Mn2PCl (P4mm)

Mn2PCl was built from Mn2AsCl (P4mm; itself made from FeSe by substitution) by replacing As by P.

How was it computed?
VASP relaxed the cell in rev-vdW-DF2, with PBE PAW potentials (P, Cl, Mn_pv), a 500 eV cutoff, Gaussian smearing of 0.1 eV.

Computing times, on virtual CPUs of a shared server
Method | k-points | One run
rev-vdW-DF2 (VASP) | 9×9×4 | 2.4 min on 6 CPUs
TPSS (VASP) | 9×9×4 | 29 min on 4 CPUs
One run is the wall time to compute the 8-atom cell from scratch, at fixed geometry with those k-points, plus any analysis of its bands, orbitals and charges, which differs between methods.

The formation energy's elemental references include antiferromagnetic fcc Mn and orthorhombic P. Bulk Mn2PCl was computed with one antiparallel order, which can lower its symmetry. At its relaxed geometry under rev-vdW-DF2, the parallel order ends about 335 meV per magnetic atom higher, and no other order was tried.

Where are the atoms?
{"space_group": "P4mm (No. 99)", "abc_angstrom": [3.856, 3.856, 5.141], "angles": [90, 90, 90], "sites": [["Cl", "1a", 0, 0, 0.7265], ["Mn", "2c", 0, 0.5, 0.0057], ["P", "1b", 0.5, 0.5, 0.2621]]}

What does the calculation predict?
Method | Formation energy (eV/atom) | Volume per atom (Å³)
rev-vdW-DF2 | −0.216 | 19.11

It has no band gap in rev-vdW-DF2, and the states at the Fermi level are mainly Mn d.